Relaxed structures: MgPbS2

In MgPbS2, every Mg atom was replaced by Be, Zn or Cd. Each began in the structure of MgPbS2, and the atoms and the lattice relaxed within its symmetry.

MgPbS2 (P4/mmm), unstable to distortion according to a learned potential, relaxed in PBE (VASP):
{"group": "P4/mmm", "cell": {"a": 4.034, "c": 5.696}, "sites": [["Mg", "1d", 0.5, 0.5, 0.5], ["Pb", "1a", 0, 0, 0], ["S", "1b", 0, 0, 0.5], ["S", "1c", 0.5, 0.5, 0]]}

CdPbS2 (P4/mmm), unstable to distortion according to a learned potential, relaxed in PBE (VASP):
{"group": "P4/mmm", "cell": {"a": 4.085, "c": 5.765}, "sites": [["Cd", "1d", 0.5, 0.5, 0.5], ["Pb", "1a", 0, 0, 0], ["S", "1b", 0, 0, 0.5], ["S", "1c", 0.5, 0.5, 0]]}

CdPbS2 (P4/mmm), held on the lattice of MgPbS2, relaxed in PBE (VASP):
{"group": "P4/mmm", "cell": {"a": 4.035, "c": 5.685}, "sites": [["Cd", "1d", 0.5, 0.5, 0.5], ["Pb", "1a", 0, 0, 0], ["S", "1b", 0, 0, 0.5], ["S", "1c", 0.5, 0.5, 0]]}
